Relaxed structures: CdHgSSe

One point defect at a time was put into CdHgSSe: S-on-Se antisite; Cd vacancy; F interstitial. The perfect cell has 28 atoms. Its lattice was held, and the atoms relaxed.

A neutral S-on-Se antisite in CdHgSSe (R3m), 28-atom cell, relaxed in r2SCAN (VASP):
{"group": "R3", "cell": {"a": 11.308, "c": 20.891}, "sites": [["Cd", "3a", 0, 0, 0.426], ["Cd", "9b", 0.0495, 0.8117, 0.0918], ["Cd", "9b", 0.1488, 0.4366, 0.4272], ["Hg", "3a", 0, 0, 0.9278], ["Hg", "9b", 0.0461, 0.8081, 0.5977], ["Hg", "9b", 0.1412, 0.4286, 0.9322], ["S", "3a", 0, 0, 0.3038], ["S", "3a", 0, 0, 0.8035], ["S", "9b", 0.0478, 0.811, 0.9695], ["S", "9b", 0.1437, 0.4306, 0.3047], ["Se", "9b", 0.049, 0.8089, 0.4696], ["Se", "9b", 0.1428, 0.4265, 0.8037]]}

A neutral S-on-Se antisite in CdHgSSe (R3m), 28-atom cell, relaxed in PBEsol (VASP):
{"group": "R3", "cell": {"a": 11.212, "c": 20.728}, "sites": [["Cd", "3a", 0, 0, 0.7113], ["Cd", "9b", 0.0493, 0.8116, 0.3771], ["Cd", "9b", 0.149, 0.4368, 0.7125], ["Hg", "3a", 0, 0, 0.2138], ["Hg", "9b", 0.0467, 0.8086, 0.884], ["Hg", "9b", 0.1414, 0.4286, 0.2184], ["S", "3a", 0, 0, 0.0893], ["S", "3a", 0, 0, 0.5892], ["S", "9b", 0.0477, 0.811, 0.2549], ["S", "9b", 0.1438, 0.4303, 0.5902], ["Se", "9b", 0.0489, 0.8089, 0.7555], ["Se", "9b", 0.1427, 0.4265, 0.0896]]}

A neutral Cd vacancy in CdHgSSe (R3m), 28-atom cell, spin-polarized, relaxed in r2SCAN (VASP):
{"group": "R3", "cell": {"a": 11.308, "c": 20.891}, "sites": [["Cd", "9b", 0.0533, 0.8061, 0.521], ["Cd", "9b", 0.1451, 0.4212, 0.8556], ["Hg", "3a", 0, 0, 0.3635], ["Hg", "9b", 0.0476, 0.8065, 0.0217], ["Hg", "9b", 0.1476, 0.4452, 0.3615], ["S", "3a", 0, 0, 0.7417], ["S", "9b", 0.0501, 0.8091, 0.3981], ["S", "9b", 0.1435, 0.4296, 0.7329], ["Se", "3a", 0, 0, 0.233], ["Se", "9b", 0.042, 0.8268, 0.8964], ["Se", "9b", 0.1453, 0.4267, 0.2321]]}

A neutral Cd vacancy in CdHgSSe (R3m), 28-atom cell, spin-polarized, relaxed in PBEsol (VASP):
{"group": "R3", "cell": {"a": 11.212, "c": 20.728}, "sites": [["Cd", "9b", 0.0535, 0.8045, 0.0927], ["Cd", "9b", 0.1454, 0.4196, 0.4271], ["Hg", "3a", 0, 0, 0.9344], ["Hg", "9b", 0.0471, 0.807, 0.593], ["Hg", "9b", 0.1482, 0.4435, 0.9333], ["S", "3a", 0, 0, 0.3137], ["S", "9b", 0.0491, 0.8084, 0.9696], ["S", "9b", 0.1432, 0.4292, 0.3041], ["Se", "3a", 0, 0, 0.8042], ["Se", "9b", 0.0409, 0.8313, 0.4673], ["Se", "9b", 0.145, 0.4266, 0.8038]]}

A neutral F interstitial in CdHgSSe (R3m), 28-atom cell, relaxed in r2SCAN (VASP):
{"group": "R3", "cell": {"a": 11.308, "c": 20.891}, "sites": [["Cd", "3a", 0, 0, 0.5608], ["Cd", "9b", 0.039, 0.8257, 0.2263], ["Cd", "9b", 0.1515, 0.4253, 0.5625], ["F", "3a", 0, 0, 0.1926], ["Hg", "3a", 0, 0, 0.0694], ["Hg", "9b", 0.0431, 0.8079, 0.7306], ["Hg", "9b", 0.1399, 0.426, 0.0707], ["S", "3a", 0, 0, 0.4386], ["S", "9b", 0.0455, 0.803, 0.1039], ["S", "9b", 0.1431, 0.4328, 0.4405], ["Se", "3a", 0, 0, 0.9406], ["Se", "9b", 0.0326, 0.798, 0.6033], ["Se", "9b", 0.1285, 0.4153, 0.9437]]}

A neutral F interstitial in CdHgSSe (R3m), 28-atom cell, relaxed in PBEsol (VASP):
{"group": "R3", "cell": {"a": 11.212, "c": 20.728}, "sites": [["Cd", "3a", 0, 0, 0.2849], ["Cd", "9b", 0.0394, 0.824, 0.9503], ["Cd", "9b", 0.151, 0.4251, 0.2864], ["F", "3a", 0, 0, 0.9161], ["Hg", "3a", 0, 0, 0.7933], ["Hg", "9b", 0.0437, 0.8084, 0.4555], ["Hg", "9b", 0.1404, 0.4264, 0.7947], ["S", "3a", 0, 0, 0.1628], ["S", "9b", 0.0458, 0.8034, 0.828], ["S", "9b", 0.143, 0.4322, 0.1645], ["Se", "3a", 0, 0, 0.6647], ["Se", "9b", 0.0332, 0.7985, 0.3279], ["Se", "9b", 0.1292, 0.4162, 0.6676]]}
